Sr2Zr2Ir4Ga (C2/m)

The starting structure is that of Y4Co4Ga (C2/m), with Co replaced by Ir and Y replaced by equal parts of Sr and Zr in one ordered arrangement.

Method
PBE: plane-wave DFT (VASP), gave the structure
PET-OMat-S: machine-learned potential, relaxed for itself
r2SCAN: meta-GGA DFT (VASP), at the PBE geometry

Computing times, on virtual CPUs of a shared server
Method | k-points | One run
PBE (VASP) | 8×8×4 | 3.1 min on 4 CPUs
r2SCAN (VASP) | 8×8×4 | 6.3 min on 8 CPUs
PET-OMat-S | n/a | under 1 s on 1 CPU
One run is the wall time to compute the 9-atom cell from scratch, at fixed geometry with those k-points, plus any analysis of its bands, orbitals and charges, which differs between methods.

The density of states is a broadened average over interpolated bands, and can be 20% or more from the value at the Fermi level itself. The k-mesh alone can make changes of about 3% in the density of states, so its trend here is hardly resolved.

Structure
The crystal is monoclinic (C2/m). Its primitive cell in extended XYZ format, in Å:
9
Lattice="5.4942 -2.0338 -0.0145 5.4942 2.0338 -0.0145 -2.9118 0 8.4898" pbc="T T T"
Ga 4.038 0 4.23
Sr 0.91 0 5.636
Sr 7.167 0 2.824
Zr 4.22 0 7.578
Zr 3.857 0 0.883
Ir 8.865 0 5.677
Ir -0.788 0 2.784
Ir 7.011 0 7.677
Ir 1.066 0 0.784

Stability
At 0 K, PET-OMat-S finds no imaginary vibration in a supercell of 36 atoms.

Properties
Property | Method and value
Formation energy (eV/atom) | PBE gives −0.473, PET-OMat-S gives −0.478
Bulk modulus (GPa) | PET-OMat-S gives 104
Density of states within 0.4 eV of E_F (states/eV per atom) | PBE gives 0.60, r2SCAN gives 0.55